Relaxed structures: PbSe2

The amount of Lu in PbSe2 was varied, by putting it in place of one Pb atom in cells of 48, 24 and 12 atoms. In each cell the atoms and the lattice relaxed.

PbSe2 (I4/mcm), relaxed in N12 (VASP):
{"group": "I4/mcm", "cell": {"a": 6.422, "c": 7.748}, "sites": [["Pb", "4a", 0, 0, 0.25], ["Se", "8h", 0.1303, 0.3697, 0]]}

PbSe2 (I4/mcm), relaxed in rev-vdW-DF2 (CP2K):
{"group": "I4/mcm", "cell": {"a": 6.506, "c": 7.926}, "sites": [["Pb", "4a", 0, 0, 0.25], ["Se", "8h", 0.1324, 0.3676, 0]]}

Lu substituting for Pb in PbSe2 (I4/mcm), 6.25% Lu, relaxed in r2SCAN (our DFT code):
{"group": "I422", "cell": {"a": 12.945, "c": 15.499}, "sites": [["Lu", "2a", 0, 0, 0], ["Pb", "2b", 0, 0, 0.5], ["Pb", "4c", 0, 0.5, 0], ["Pb", "4d", 0, 0.5, 0.25], ["Pb", "4e", 0, 0, 0.2552], ["Pb", "8g", 0.2499, 0.2499, 0.5], ["Pb", "8j", 0.2418, 0.2582, 0.75], ["Se", "16k", 0.0551, 0.1721, 0.118], ["Se", "16k", 0.0634, 0.1876, 0.6242], ["Se", "16k", 0.0651, 0.313, 0.8772], ["Se", "16k", 0.068, 0.3173, 0.3743]]}

Lu substituting for Pb in PbSe2 (I4/mcm), 6.25% Lu, relaxed in PBEsol (our DFT code):
{"group": "I422", "cell": {"a": 12.736, "c": 15.37}, "sites": [["Lu", "2a", 0, 0, 0], ["Pb", "2b", 0, 0, 0.5], ["Pb", "4c", 0, 0.5, 0], ["Pb", "4d", 0, 0.5, 0.25], ["Pb", "4e", 0, 0, 0.2593], ["Pb", "8g", 0.248, 0.248, 0], ["Pb", "8j", 0.2424, 0.2576, 0.75], ["Se", "16k", 0.0541, 0.1681, 0.1197], ["Se", "16k", 0.0649, 0.3157, 0.8768], ["Se", "16k", 0.0659, 0.1876, 0.6222], ["Se", "16k", 0.0702, 0.318, 0.3745]]}

Lu substituting for Pb in PbSe2 (I4/mcm), 6.25% Lu, relaxed in N12 (VASP):
{"group": "I422", "cell": {"a": 12.828, "c": 15.395}, "sites": [["Lu", "2a", 0, 0, 0], ["Pb", "2b", 0, 0, 0.5], ["Pb", "4c", 0, 0.5, 0], ["Pb", "4d", 0, 0.5, 0.25], ["Pb", "4e", 0, 0, 0.2568], ["Pb", "8g", 0.249, 0.249, 0], ["Pb", "8j", 0.2421, 0.2579, 0.75], ["Se", "16k", 0.0537, 0.17, 0.1188], ["Se", "16k", 0.0643, 0.1881, 0.6231], ["Se", "16k", 0.0646, 0.3137, 0.8772], ["Se", "16k", 0.0685, 0.3172, 0.3743]]}

Lu substituting for Pb in PbSe2 (I4/mcm), 6.25% Lu, relaxed in r2SCAN+SOC (our DFT code):
{"group": "I422", "cell": {"a": 12.959, "c": 15.474}, "sites": [["Lu", "2a", 0, 0, 0], ["Pb", "2b", 0, 0, 0.5], ["Pb", "4c", 0, 0.5, 0], ["Pb", "4d", 0, 0.5, 0.25], ["Pb", "4e", 0, 0, 0.2556], ["Pb", "8g", 0.2496, 0.2496, 0.5], ["Pb", "8j", 0.2401, 0.2599, 0.75], ["Se", "16k", 0.0539, 0.1714, 0.1182], ["Se", "16k", 0.063, 0.1883, 0.6238], ["Se", "16k", 0.0648, 0.3127, 0.8773], ["Se", "16k", 0.068, 0.3171, 0.3744]]}

Lu substituting for Pb in PbSe2 (I4/mcm), 6.25% Lu, relaxed in HSE06 (our DFT code):
{"group": "I422", "cell": {"a": 12.893, "c": 15.551}, "sites": [["Lu", "2a", 0, 0, 0], ["Pb", "2b", 0, 0, 0.5], ["Pb", "4c", 0, 0.5, 0], ["Pb", "4d", 0, 0.5, 0.25], ["Pb", "4e", 0, 0, 0.2542], ["Pb", "8g", 0.2499, 0.2499, 0], ["Pb", "8j", 0.2428, 0.2572, 0.75], ["Se", "16k", 0.0569, 0.1734, 0.1176], ["Se", "16k", 0.0632, 0.1868, 0.6249], ["Se", "16k", 0.065, 0.3121, 0.8773], ["Se", "16k", 0.0668, 0.3173, 0.3741]]}

Lu substituting for Pb in PbSe2 (I4/mcm), 6.25% Lu, relaxed in rev-vdW-DF2 (CP2K):
{"group": "I422", "cell": {"a": 12.982, "c": 15.782}, "sites": [["Lu", "2a", 0, 0, 0], ["Pb", "2b", 0, 0, 0.5], ["Pb", "4c", 0, 0.5, 0], ["Pb", "4d", 0, 0.5, 0.25], ["Pb", "4e", 0, 0, 0.2567], ["Pb", "8g", 0.2495, 0.2495, 0], ["Pb", "8j", 0.2419, 0.2581, 0.75], ["Se", "16k", 0.0542, 0.1683, 0.1175], ["Se", "16k", 0.0642, 0.1867, 0.6236], ["Se", "16k", 0.066, 0.315, 0.8775], ["Se", "16k", 0.0704, 0.3187, 0.374]]}

Lu substituting for Pb in PbSe2 (I4/mcm), 12.5% Lu, relaxed in r2SCAN (our DFT code):
{"group": "I422", "cell": {"a": 9.151, "c": 15.319}, "sites": [["Lu", "2a", 0, 0, 0], ["Pb", "2b", 0, 0, 0.5], ["Pb", "4c", 0, 0.5, 0], ["Pb", "4d", 0, 0.5, 0.25], ["Pb", "4e", 0, 0, 0.255], ["Se", "16k", 0.1178, 0.2296, 0.8813], ["Se", "16k", 0.119, 0.2531, 0.3774]]}

Lu substituting for Pb in PbSe2 (I4/mcm), 12.5% Lu, relaxed in PBEsol (our DFT code):
{"group": "I422", "cell": {"a": 9.006, "c": 15.201}, "sites": [["Lu", "2a", 0, 0, 0], ["Pb", "2b", 0, 0, 0.5], ["Pb", "4c", 0, 0.5, 0], ["Pb", "4d", 0, 0.5, 0.25], ["Pb", "4e", 0, 0, 0.2555], ["Se", "16k", 0.1147, 0.2289, 0.8815], ["Se", "16k", 0.1169, 0.2513, 0.3773]]}

Lu substituting for Pb in PbSe2 (I4/mcm), 12.5% Lu, relaxed in N12 (VASP):
{"group": "I422", "cell": {"a": 9.074, "c": 15.191}, "sites": [["Lu", "2a", 0, 0, 0], ["Pb", "2b", 0, 0, 0.5], ["Pb", "4c", 0, 0.5, 0], ["Pb", "4d", 0, 0.5, 0.25], ["Pb", "4e", 0, 0, 0.2553], ["Se", "16k", 0.1169, 0.2285, 0.8813], ["Se", "16k", 0.1196, 0.2522, 0.3776]]}

Lu substituting for Pb in PbSe2 (I4/mcm), 12.5% Lu, relaxed in r2SCAN+SOC (our DFT code):
{"group": "I422", "cell": {"a": 9.153, "c": 15.332}, "sites": [["Lu", "2a", 0, 0, 0], ["Pb", "2b", 0, 0, 0.5], ["Pb", "4c", 0, 0.5, 0], ["Pb", "4d", 0, 0.5, 0.25], ["Pb", "4e", 0, 0, 0.2556], ["Se", "16k", 0.119, 0.2279, 0.8813], ["Se", "16k", 0.119, 0.2536, 0.3775]]}

Lu substituting for Pb in PbSe2 (I4/mcm), 12.5% Lu, relaxed in rev-vdW-DF2 (CP2K):
{"group": "I422", "cell": {"a": 9.171, "c": 15.618}, "sites": [["Lu", "2a", 0, 0, 0], ["Pb", "2b", 0, 0, 0.5], ["Pb", "4c", 0, 0.5, 0], ["Pb", "4d", 0, 0.5, 0.25], ["Pb", "4e", 0, 0, 0.2547], ["Se", "16k", 0.1146, 0.2526, 0.3773], ["Se", "16k", 0.1161, 0.226, 0.8824]]}

Lu substituting for Pb in PbSe2 (I4/mcm), 25% Lu, relaxed in r2SCAN (our DFT code):
{"group": "P422", "cell": {"a": 6.396, "c": 7.621}, "sites": [["Lu", "1b", 0, 0, 0.5], ["Pb", "1a", 0, 0, 0], ["Pb", "1c", 0.5, 0.5, 0], ["Pb", "1d", 0.5, 0.5, 0.5], ["Se", "8p", 0.1219, 0.3499, 0.7335]]}

Lu substituting for Pb in PbSe2 (I4/mcm), 25% Lu, relaxed in PBEsol (our DFT code):
{"group": "P422", "cell": {"a": 6.3, "c": 7.562}, "sites": [["Lu", "1b", 0, 0, 0.5], ["Pb", "1a", 0, 0, 0], ["Pb", "1c", 0.5, 0.5, 0], ["Pb", "1d", 0.5, 0.5, 0.5], ["Se", "8p", 0.1232, 0.3465, 0.7331]]}

Lu substituting for Pb in PbSe2 (I4/mcm), 25% Lu, relaxed in LDA (GPAW):
{"group": "P422", "cell": {"a": 6.24, "c": 7.467}, "sites": [["Lu", "1b", 0, 0, 0.5], ["Pb", "1a", 0, 0, 0], ["Pb", "1c", 0.5, 0.5, 0], ["Pb", "1d", 0.5, 0.5, 0.5], ["Se", "8p", 0.124, 0.3456, 0.733]]}

Lu substituting for Pb in PbSe2 (I4/mcm), 25% Lu, relaxed in N12 (VASP):
{"group": "P422", "cell": {"a": 6.337, "c": 7.563}, "sites": [["Lu", "1b", 0, 0, 0.5], ["Pb", "1a", 0, 0, 0], ["Pb", "1c", 0.5, 0.5, 0], ["Pb", "1d", 0.5, 0.5, 0.5], ["Se", "8p", 0.1208, 0.3492, 0.7328]]}

Lu substituting for Pb in PbSe2 (I4/mcm), 25% Lu, relaxed in r2SCAN+SOC (our DFT code):
{"group": "P422", "cell": {"a": 6.396, "c": 7.645}, "sites": [["Lu", "1b", 0, 0, 0.5], ["Pb", "1a", 0, 0, 0], ["Pb", "1c", 0.5, 0.5, 0], ["Pb", "1d", 0.5, 0.5, 0.5], ["Se", "8p", 0.1189, 0.349, 0.7325]]}

Lu substituting for Pb in PbSe2 (I4/mcm), 25% Lu, relaxed in HSE06 (our DFT code):
{"group": "P422", "cell": {"a": 6.396, "c": 7.578}, "sites": [["Lu", "1b", 0, 0, 0.5], ["Pb", "1a", 0, 0, 0], ["Pb", "1c", 0.5, 0.5, 0], ["Pb", "1d", 0.5, 0.5, 0.5], ["Se", "8p", 0.1208, 0.3521, 0.7339]]}
